Relaxed structures: HfAuAl

The crystal structure of HfAuAl was changed from F-43m to P-62m, P-6m2 or P63/mmc. The composition was held, and the atoms and the lattice relaxed within each structure's symmetry.

HfAuAl (F-43m), relaxed in optPBE-vdW (VASP):
{"group": "F-43m", "cell": {"a": 6.291}, "sites": [["Al", "4b", 0, 0, 0.5], ["Au", "4c", 0.25, 0.25, 0.25], ["Hf", "4a", 0, 0, 0]]}

HfAuAl (P-62m), relaxed in PBEsol (GPAW):
{"group": "P-62m", "cell": {"a": 6.756, "c": 4.093}, "sites": [["Al", "3g", 0, 0.7502, 0.5], ["Au", "1a", 0, 0, 0], ["Au", "2d", "1/3", "2/3", 0.5], ["Hf", "3f", 0, 0.4194, 0]]}

HfAuAl (P-62m), relaxed in optPBE-vdW (VASP):
{"group": "P-62m", "cell": {"a": 6.831, "c": 4.131}, "sites": [["Al", "3g", 0, 0.7497, 0.5], ["Au", "1a", 0, 0, 0], ["Au", "2d", "1/3", "2/3", 0.5], ["Hf", "3f", 0, 0.4186, 0]]}

HfAuAl (P-6m2), relaxed in PBEsol (GPAW):
{"group": "P-6m2", "cell": {"a": 4.412, "c": 3.166}, "sites": [["Al", "1f", "2/3", "1/3", 0.5], ["Au", "1d", "1/3", "2/3", 0.5], ["Hf", "1a", 0, 0, 0]]}

HfAuAl (P-6m2), relaxed in optPBE-vdW (VASP):
{"group": "P-6m2", "cell": {"a": 4.456, "c": 3.21}, "sites": [["Al", "1f", "2/3", "1/3", 0.5], ["Au", "1d", "1/3", "2/3", 0.5], ["Hf", "1a", 0, 0, 0]]}

HfAuAl (P63/mmc), relaxed in r2SCAN (VASP):
{"group": "P6_3/mmc", "cell": {"a": 4.42, "c": 6.324}, "sites": [["Al", "2d", "1/3", "2/3", 0.75], ["Au", "2c", "1/3", "2/3", 0.25], ["Hf", "2a", 0, 0, 0]]}

HfAuAl (P63/mmc), relaxed in PBEsol (GPAW):
{"group": "P6_3/mmc", "cell": {"a": 4.44, "c": 6.221}, "sites": [["Al", "2d", "1/3", "2/3", 0.75], ["Au", "2c", "1/3", "2/3", 0.25], ["Hf", "2a", 0, 0, 0]]}

HfAuAl (P63/mmc), relaxed in optPBE-vdW (VASP):
{"group": "P6_3/mmc", "cell": {"a": 4.487, "c": 6.303}, "sites": [["Al", "2d", "1/3", "2/3", 0.75], ["Au", "2c", "1/3", "2/3", 0.25], ["Hf", "2a", 0, 0, 0]]}
